Relaxed structures: RbRu4O8

Biaxial strain was applied to RbRu4O8 in the (001) plane. Positive strain is tensile. Indices refer to the conventional cell of the ordered crystal (I4/m). The atoms and the rest of the lattice relaxed, so that the only stress is the imposed one.

RbRu4O8 (I4/m), relaxed in PBEsol (VASP):
{"group": "I4/m", "cell": {"a": 9.867, "c": 3.145}, "sites": [["O", "8h", 0.046, 0.3441, 0], ["O", "8h", 0.152, 0.7968, 0.5], ["Rb", "2a", 0, 0, 0], ["Ru", "8h", 0.1482, 0.6656, 0]]}

RbRu4O8 (I4/m), +1.2% biaxial strain in the (001) plane, relaxed in PBEsol (VASP):
{"group": "I4/m", "cell": {"a": 9.985, "c": 3.128}, "sites": [["O", "8h", 0.045, 0.3446, 0], ["O", "8h", 0.1549, 0.7953, 0.5], ["Rb", "2a", 0, 0, 0], ["Ru", "8h", 0.1477, 0.6647, 0]]}

RbRu4O8 (I4/m), +2.4% biaxial strain in the (001) plane, relaxed in PBEsol (VASP):
{"group": "I4/m", "cell": {"a": 10.104, "c": 3.109}, "sites": [["O", "8h", 0.0441, 0.3449, 0], ["O", "8h", 0.1574, 0.7941, 0.5], ["Rb", "2a", 0, 0, 0], ["Ru", "8h", 0.1474, 0.6639, 0]]}

RbRu4O8 (I4/m), +3.6% biaxial strain in the (001) plane, relaxed in PBEsol (VASP):
{"group": "I4/m", "cell": {"a": 10.222, "c": 3.088}, "sites": [["O", "8h", 0.0431, 0.345, 0], ["O", "8h", 0.1596, 0.7932, 0.5], ["Rb", "2a", 0, 0, 0], ["Ru", "8h", 0.1473, 0.6634, 0]]}

RbRu4O8 (I4/m), +3.6% biaxial strain in the (001) plane, other dimensions held, relaxed in PBEsol (VASP):
{"group": "I4/m", "cell": {"a": 10.222, "c": 3.145}, "sites": [["O", "8h", 0.0437, 0.3454, 0], ["O", "8h", 0.1602, 0.7908, 0.5], ["Rb", "2a", 0, 0, 0], ["Ru", "8h", 0.1474, 0.663, 0]]}
